Relaxed structures: TiH2

In TiH2, every Ti atom was replaced by Sc, V or Lu. Each began in the structure of TiH2, and the atoms and the lattice relaxed within its symmetry.

TiH2 (Fm-3m), relaxed in PW91 (SIESTA):
{"group": "Fm-3m", "cell": {"a": 4.421}, "sites": [["H", "8c", 0.25, 0.25, 0.25], ["Ti", "4a", 0, 0, 0]]}

ScH2 (Fm-3m), relaxed in PW91 (SIESTA):
{"group": "Fm-3m", "cell": {"a": 4.771}, "sites": [["H", "8c", 0.25, 0.25, 0.25], ["Sc", "4a", 0, 0, 0]]}

VH2 (Fm-3m), relaxed in r2SCAN (GPAW):
{"group": "Fm-3m", "cell": {"a": 4.203}, "sites": [["H", "8c", 0.25, 0.25, 0.25], ["V", "4a", 0, 0, 0]]}

VH2 (Fm-3m), relaxed in PW91 (SIESTA):
{"group": "Fm-3m", "cell": {"a": 4.212}, "sites": [["H", "8c", 0.25, 0.25, 0.25], ["V", "4a", 0, 0, 0]]}

LuH2 (Fm-3m), relaxed in PW91 (SIESTA):
{"group": "Fm-3m", "cell": {"a": 5.002}, "sites": [["H", "8c", 0.25, 0.25, 0.25], ["Lu", "4a", 0, 0, 0]]}

ScH2 (Fm-3m), held on the lattice of TiH2, relaxed in PBEsol (VASP):
{"group": "Fm-3m", "cell": {"a": 4.376}, "sites": [["H", "8c", 0.25, 0.25, 0.25], ["Sc", "4a", 0, 0, 0]]}

ScH2 (Fm-3m), held on the lattice of TiH2, relaxed in r2SCAN (GPAW):
{"group": "Fm-3m", "cell": {"a": 4.406}, "sites": [["H", "8c", 0.25, 0.25, 0.25], ["Sc", "4a", 0, 0, 0]]}

ScH2 (Fm-3m), held on the lattice of TiH2, relaxed in PW91 (SIESTA):
{"group": "Fm-3m", "cell": {"a": 4.42}, "sites": [["H", "8c", 0.25, 0.25, 0.25], ["Sc", "4a", 0, 0, 0]]}
